Crystal record: AgAu5Cu10 (Immm)

This crystal was modelled from Au3Cu5 (Cmmm) by replacing 16.7% of the Au by Ag in an ordered pattern.

Method
VASP relaxed the cell in r2SCAN, with PBE PAW potentials (Cu, Ag, Au), a 500 eV cutoff, Gaussian smearing of 0.1 eV. A copy was also relaxed with the machine-learned potential PET-MAD-S 1.6 and GAM (VASP).

Computing times, on virtual CPUs of a shared Intel Xeon server
Method | k-points | One run
r2SCAN (VASP) | 6×6×6 | 4.7 min on 16 CPUs
GAM (VASP) | 6×6×6 | 3.1 min on 8 CPUs
PET-MAD-S 1.6 | n/a | under 1 s on 1 CPU
One run is the wall time to compute the 16-atom cell from scratch, at fixed geometry with those k-points, plus any analysis of its bands, orbitals and charges, which differs between methods.

GAM is a nonseparable gradient functional of the Minnesota family, made for molecules, including those with transition metals. The density of states is a broadened average over interpolated bands, and can be 20% or more from the value at the Fermi level itself.

Properties
Property | r2SCAN | PET-MAD-S 1.6 | GAM
Formation energy (eV/atom) | −0.030 | −0.015 | 0.000
Volume per atom (Å³) | 13.82 | 13.88 | 15.01
Bulk modulus (GPa) | n/a | 131 | n/a
Density of states within 0.4 eV of E_F (states/eV per atom) | 0.26 | n/a | 0.28

It has no band gap in r2SCAN.

Stability
At 0 K, PET-MAD-S 1.6 finds no imaginary vibration at the zone centre. Its r2SCAN energy of mixing from Au3Cu5 and Ag3Cu5 in the Cmmm structure is −10 meV/atom.

Structure
data_AgAu5Cu10
_symmetry_space_group_name_H-M 'Immm'
_symmetry_Int_Tables_number 71
_cell_length_a 7.472
_cell_length_b 7.656
_cell_length_c 7.731
_cell_angle_alpha 90
_cell_angle_beta 90
_cell_angle_gamma 90
loop_
_atom_site_label
_atom_site_fract_x
_atom_site_fract_y
_atom_site_fract_z
Cu1 0 0 0
Cu2 0 0.5 0
Cu3 0.2486 0 0.2495
Cu4 0.2495 0.2502 0
Ag1 0.5 0 0
Au1 0 0 0.5
Au2 0 0.2519 0.2367